Computed properties of BaSr2Mg3O6 (C2)

This crystal was built from BaMgO2 (P3121) by replacing 66.7% of the Ba by Sr in an ordered pattern.

Structure relaxed by HSE06 in a DFT program. Relaxed separately: r2SCAN and the machine-learned potential SevenNet-0.

Computing times, on virtual CPUs of a shared AMD EPYC server
Method | k-points | One run
HSE06 | 5×5×4 | 2 min on 2 CPUs
r2SCAN | 5×5×4 | 93 s on 1 CPU
HSEsol | 3×3×3 | 69 s on 1 CPU
SevenNet-0 | n/a | under 1 s on 1 CPU
One run is the wall time to compute the 12-atom cell from scratch, at fixed geometry with those k-points, plus any analysis of its bands, orbitals and charges, which differs between methods. Semilocal runs correct the energies, forces and stresses of HSEsol for a coarse k-mesh, and a single run's time leaves them out.

The crystal is monoclinic (C2). Its primitive cell in extended XYZ format, in Å:
12
Lattice="5.7713 0.0206 -0.0383 -2.8678 4.9672 0 -0.0439 -0.0253 6.6009" pbc="T T T"
O -1.421 3.472 6.336
O 0.591 2.038 1.832
O 0.659 4.359 4.009
O 3.696 0.519 0.33
O 1.608 1.596 4.754
O 3.416 2.954 2.426
Mg -0.491 4.954 5.492
Mg -1.2 2.062 1.1
Mg 1.668 2.889 3.271
Sr -0.887 4.941 2.116
Sr 1.922 3.251 0.046
Ba -1.02 1.699 4.401

Property | Method and value
Band gap (eV) | HSE06 gives 4.63, r2SCAN gives 3.69
Formation energy (eV/atom) | HSE06 gives −2.653, r2SCAN gives −2.833, SevenNet-0 gives −2.622
Volume per atom (Å³) | HSE06 gives 15.80, r2SCAN gives 15.83, SevenNet-0 gives 16.45
Bulk modulus (GPa) | HSE06 gives 90, r2SCAN gives 90, SevenNet-0 gives 79
Harmonic-mean electron mass (m_e) | r2SCAN gives 0.425
Harmonic-mean hole mass (m_e) | r2SCAN gives 2.90

In HSE06 the gap is indirect.

At 0 K, PBEsol in a DFT program finds no imaginary vibration at the zone centre. Its HSE06 energy of mixing from BaMgO2 and SrMgO2 in the P3121 structure is +4 meV/atom.